Relaxed structures: Pb5S2Te3

In Pb5S2Te3, every Pb atom was replaced by Cd or Sn. Each began in the structure of Pb5S2Te3, and the atoms and the lattice relaxed within its symmetry.

Pb5S2Te3 (R-3m), relaxed in r2SCAN (VASP):
{"group": "R-3m", "cell": {"a": 4.463, "c": 54.531}, "sites": [["Pb", "3a", 0, 0, 0], ["Pb", "6c", 0, 0, 0.2028], ["Pb", "6c", 0, 0, 0.4053], ["S", "6c", 0, 0, 0.1012], ["Te", "3b", 0, 0, 0.5], ["Te", "6c", 0, 0, 0.2974]]}

Pb5S2Te3 (R-3m), relaxed in PBEsol (VASP):
{"group": "R-3m", "cell": {"a": 4.401, "c": 53.806}, "sites": [["Pb", "3a", 0, 0, 0], ["Pb", "6c", 0, 0, 0.2029], ["Pb", "6c", 0, 0, 0.4055], ["S", "6c", 0, 0, 0.1012], ["Te", "3b", 0, 0, 0.5], ["Te", "6c", 0, 0, 0.2973]]}

Cd5S2Te3 (R-3m), unstable to distortion according to a learned potential, relaxed in PBEsol (VASP):
{"group": "R-3m", "cell": {"a": 4.046, "c": 50.824}, "sites": [["Cd", "3b", 0, 0, 0.5], ["Cd", "6c", 0, 0, 0.0942], ["Cd", "6c", 0, 0, 0.2971], ["S", "6c", 0, 0, 0.3987], ["Te", "3a", 0, 0, 0], ["Te", "6c", 0, 0, 0.2024]]}

Sn5S2Te3 (R-3m), relaxed in PBEsol (VASP):
{"group": "R-3m", "cell": {"a": 4.302, "c": 52.142}, "sites": [["S", "6c", 0, 0, 0.1014], ["Sn", "3a", 0, 0, 0], ["Sn", "6c", 0, 0, 0.2031], ["Sn", "6c", 0, 0, 0.406], ["Te", "3b", 0, 0, 0.5], ["Te", "6c", 0, 0, 0.297]]}

Sn5S2Te3 (R-3m), held on the lattice of Pb5S2Te3, relaxed in r2SCAN (VASP):
{"group": "R-3m", "cell": {"a": 4.462, "c": 54.539}, "sites": [["S", "6c", 0, 0, 0.1012], ["Sn", "3a", 0, 0, 0], ["Sn", "6c", 0, 0, 0.2027], ["Sn", "6c", 0, 0, 0.4053], ["Te", "3b", 0, 0, 0.5], ["Te", "6c", 0, 0, 0.2973]]}

Sn5S2Te3 (R-3m), held on the lattice of Pb5S2Te3, relaxed in PBEsol (VASP):
{"group": "R-3m", "cell": {"a": 4.401, "c": 53.817}, "sites": [["S", "6c", 0, 0, 0.3988], ["Sn", "3b", 0, 0, 0.5], ["Sn", "6c", 0, 0, 0.0944], ["Sn", "6c", 0, 0, 0.2971], ["Te", "3a", 0, 0, 0], ["Te", "6c", 0, 0, 0.2028]]}
